Relaxed structures: NaBiS2

In NaBiS2, every S atom was replaced by Se or Te. Each began in the structure of NaBiS2, and the atoms and the lattice relaxed within its symmetry.

NaBiS2 (P4/mmm), unstable to distortion according to a learned potential, relaxed in LDA (SIESTA):
{"group": "P4/mmm", "cell": {"a": 4.027, "c": 5.487}, "sites": [["Bi", "1d", 0.5, 0.5, 0.5], ["Na", "1a", 0, 0, 0], ["S", "1b", 0, 0, 0.5], ["S", "1c", 0.5, 0.5, 0]]}

NaBiSe2 (P4/mmm), unstable to distortion according to a learned potential, relaxed in r2SCAN (VASP):
{"group": "P4/mmm", "cell": {"a": 4.23, "c": 5.774}, "sites": [["Bi", "1d", 0.5, 0.5, 0.5], ["Na", "1a", 0, 0, 0], ["Se", "1b", 0, 0, 0.5], ["Se", "1c", 0.5, 0.5, 0]]}

NaBiSe2 (P4/mmm), unstable to distortion according to a learned potential, relaxed in PBEsol (VASP):
{"group": "P4/mmm", "cell": {"a": 4.2, "c": 5.744}, "sites": [["Bi", "1d", 0.5, 0.5, 0.5], ["Na", "1a", 0, 0, 0], ["Se", "1b", 0, 0, 0.5], ["Se", "1c", 0.5, 0.5, 0]]}

NaBiSe2 (P4/mmm), unstable to distortion according to a learned potential, relaxed in LDA (SIESTA):
{"group": "P4/mmm", "cell": {"a": 4.188, "c": 5.726}, "sites": [["Bi", "1d", 0.5, 0.5, 0.5], ["Na", "1a", 0, 0, 0], ["Se", "1b", 0, 0, 0.5], ["Se", "1c", 0.5, 0.5, 0]]}

NaBiTe2 (P4/mmm), unstable to distortion according to a learned potential, relaxed in r2SCAN (VASP):
{"group": "P4/mmm", "cell": {"a": 4.516, "c": 6.233}, "sites": [["Bi", "1d", 0.5, 0.5, 0.5], ["Na", "1a", 0, 0, 0], ["Te", "1b", 0, 0, 0.5], ["Te", "1c", 0.5, 0.5, 0]]}

NaBiTe2 (P4/mmm), unstable to distortion according to a learned potential, relaxed in PBEsol (VASP):
{"group": "P4/mmm", "cell": {"a": 4.471, "c": 6.182}, "sites": [["Bi", "1d", 0.5, 0.5, 0.5], ["Na", "1a", 0, 0, 0], ["Te", "1b", 0, 0, 0.5], ["Te", "1c", 0.5, 0.5, 0]]}

NaBiTe2 (P4/mmm), unstable to distortion according to a learned potential, relaxed in LDA (SIESTA):
{"group": "P4/mmm", "cell": {"a": 4.444, "c": 6.151}, "sites": [["Bi", "1d", 0.5, 0.5, 0.5], ["Na", "1a", 0, 0, 0], ["Te", "1b", 0, 0, 0.5], ["Te", "1c", 0.5, 0.5, 0]]}

NaBiSe2 (P4/mmm), held on the lattice of NaBiS2, relaxed in r2SCAN (VASP):
{"group": "P4/mmm", "cell": {"a": 4.062, "c": 5.523}, "sites": [["Bi", "1d", 0.5, 0.5, 0.5], ["Na", "1a", 0, 0, 0], ["Se", "1b", 0, 0, 0.5], ["Se", "1c", 0.5, 0.5, 0]]}

NaBiSe2 (P4/mmm), held on the lattice of NaBiS2, relaxed in PBEsol (VASP):
{"group": "P4/mmm", "cell": {"a": 4.035, "c": 5.496}, "sites": [["Bi", "1d", 0.5, 0.5, 0.5], ["Na", "1a", 0, 0, 0], ["Se", "1b", 0, 0, 0.5], ["Se", "1c", 0.5, 0.5, 0]]}

NaBiSe2 (P4/mmm), held on the lattice of NaBiS2, relaxed in PBE (GPAW):
{"group": "P4/mmm", "cell": {"a": 4.095, "c": 5.554}, "sites": [["Bi", "1d", 0.5, 0.5, 0.5], ["Na", "1a", 0, 0, 0], ["Se", "1b", 0, 0, 0.5], ["Se", "1c", 0.5, 0.5, 0]]}

NaBiSe2 (P4/mmm), held on the lattice of NaBiS2, relaxed in LDA (SIESTA):
{"group": "P4/mmm", "cell": {"a": 4.028, "c": 5.487}, "sites": [["Bi", "1d", 0.5, 0.5, 0.5], ["Na", "1a", 0, 0, 0], ["Se", "1b", 0, 0, 0.5], ["Se", "1c", 0.5, 0.5, 0]]}
